Computed properties of Ca2AgAuCu2Si4 (C222)

This crystal was modelled from CaAgCuSi2 (I-4m2) by replacing 50% of the Ag by Au in an ordered pattern.

r2SCAN: meta-GGA DFT (our DFT code), gave the structure
HSE06: hybrid DFT (our DFT code), relaxed for itself
PBEsol: plane-wave DFT (our DFT code), relaxed for itself
HISS+SOC: hybrid DFT (our DFT code), relaxed for itself

Computing times, on virtual CPUs of a shared AMD EPYC server
Method | k-points | One run
r2SCAN (our DFT code) | 6×6×6 | 1.9 min on 1 CPU
PBEsol (our DFT code) | 6×6×6 | 64 s on 1 CPU
mBEEF (VASP) | 6×6×6 | not given
r2SCAN+D3(BJ) (our DFT code) | 6×6×6 | 76 s on 1 CPU
HISS+SOC (our DFT code) | 6×6×6 | 7.3 min on 16 CPUs
HSE06 (our DFT code) | 6×6×6 | 1.9 min on 6 CPUs
One run is the wall time to compute the 10-atom cell from scratch, at fixed geometry with those k-points, plus any analysis of its bands, orbitals and charges, which differs between methods.

HSE06 tends to make a metal's bands too wide and its moments too large, so a GGA is often nearer to measurement. HISS+SOC tends to make a metal's bands too wide and its moments too large, so a GGA is often nearer to measurement. HISS is a doubly range-separated hybrid on PBE, with exact exchange only at middle range. The density of states is a broadened average over interpolated bands, and can be 20% or more from the value at the Fermi level itself.

Property | Method and value
Formation energy (eV/atom) | r2SCAN gives −0.404, HSE06 gives −0.362, PBEsol gives −0.437
Volume per atom (Å³) | r2SCAN gives 17.53, HSE06 gives 17.74, PBEsol gives 17.16, HISS+SOC gives 17.60
Bulk modulus (GPa) | HSE06 gives 91, PBEsol gives 100
Density of states within 0.4 eV of E_F (states/eV per atom) | r2SCAN gives 0.30, HSE06 gives 0.26, PBEsol gives 0.32, HISS+SOC gives 0.24
Shear modulus (GPa) | HSE06 gives 48, PBEsol gives 47
Debye temperature from elasticity (K) | HSE06 gives 363, PBEsol gives 360

It has no band gap in r2SCAN. It has none in HISS+SOC or HSE06 either.

At 0 K, r2SCAN finds no imaginary vibration at the zone centre.

Orthorhombic, C222 (No. 21), with a = 5.880 Å, b = 10.147 Å, c = 5.876 Å
Si 8l (0.251, 0.1356, 0.247)
Ca 4k (1/4, 1/4, 0.750)
Cu 2a (0, 0, 0), 2c (0, 1/2, 1/2)
Au 2b (0, 1/2, 0)
Ag 2d (0, 0, 1/2)